Relaxed structures: LaYO3

In LaYO3, every Y atom was replaced by Sc or Lu. Each began in the structure of LaYO3, and the atoms and the lattice relaxed within its symmetry.

LaYO3 (Imma), relaxed in r2SCAN (VASP):
{"group": "Imma", "cell": {"a": 6.007, "b": 8.672, "c": 5.936}, "sites": [["La", "4e", 0, 0.25, 0.4698], ["O", "4e", 0, 0.25, 0.8602], ["O", "8g", 0.25, 0.0811, 0.25], ["Y", "4a", 0, 0, 0]]}

LaYO3 (Imma), relaxed in r2SCAN-L (VASP):
{"group": "Imma", "cell": {"a": 6.001, "b": 8.658, "c": 5.936}, "sites": [["La", "4e", 0, 0.25, 0.47], ["O", "4e", 0, 0.25, 0.861], ["O", "8g", 0.25, 0.0807, 0.25], ["Y", "4a", 0, 0, 0]]}

LaScO3 (Imma), relaxed in r2SCAN (VASP):
{"group": "Imma", "cell": {"a": 5.721, "b": 8.138, "c": 5.745}, "sites": [["La", "4e", 0, 0.25, 0.4831], ["O", "4e", 0, 0.25, 0.8915], ["O", "8g", 0.25, 0.0616, 0.25], ["Sc", "4a", 0, 0, 0]]}

LaScO3 (Imma), relaxed in PBEsol (VASP):
{"group": "Imma", "cell": {"a": 5.676, "b": 8.078, "c": 5.713}, "sites": [["La", "4e", 0, 0.25, 0.4824], ["O", "4e", 0, 0.25, 0.8908], ["O", "8g", 0.25, 0.0626, 0.25], ["Sc", "4a", 0, 0, 0]]}

LaLuO3 (Imma), relaxed in r2SCAN (VASP):
{"group": "Imma", "cell": {"a": 5.934, "b": 8.486, "c": 5.889}, "sites": [["La", "4e", 0, 0.25, 0.4737], ["Lu", "4a", 0, 0, 0], ["O", "4e", 0, 0.25, 0.8689], ["O", "8g", 0.25, 0.0757, 0.25]]}

LaLuO3 (Imma), relaxed in r2SCAN-L (VASP):
{"group": "Imma", "cell": {"a": 5.934, "b": 8.49, "c": 5.886}, "sites": [["La", "4e", 0, 0.25, 0.4727], ["Lu", "4a", 0, 0, 0], ["O", "4e", 0, 0.25, 0.8691], ["O", "8g", 0.25, 0.0757, 0.25]]}

LaScO3 (Imma), held on the lattice of LaYO3, relaxed in r2SCAN (VASP):
{"group": "Imma", "cell": {"a": 6.006, "b": 8.672, "c": 5.937}, "sites": [["La", "4e", 0, 0.25, 0.474], ["O", "4e", 0, 0.25, 0.8824], ["O", "8g", 0.25, 0.0672, 0.25], ["Sc", "4a", 0, 0, 0]]}

LaScO3 (Imma), held on the lattice of LaYO3, relaxed in PBEsol (VASP):
{"group": "Imma", "cell": {"a": 5.956, "b": 8.606, "c": 5.904}, "sites": [["La", "4e", 0, 0.25, 0.4726], ["O", "4e", 0, 0.25, 0.8819], ["O", "8g", 0.25, 0.0684, 0.25], ["Sc", "4a", 0, 0, 0]]}
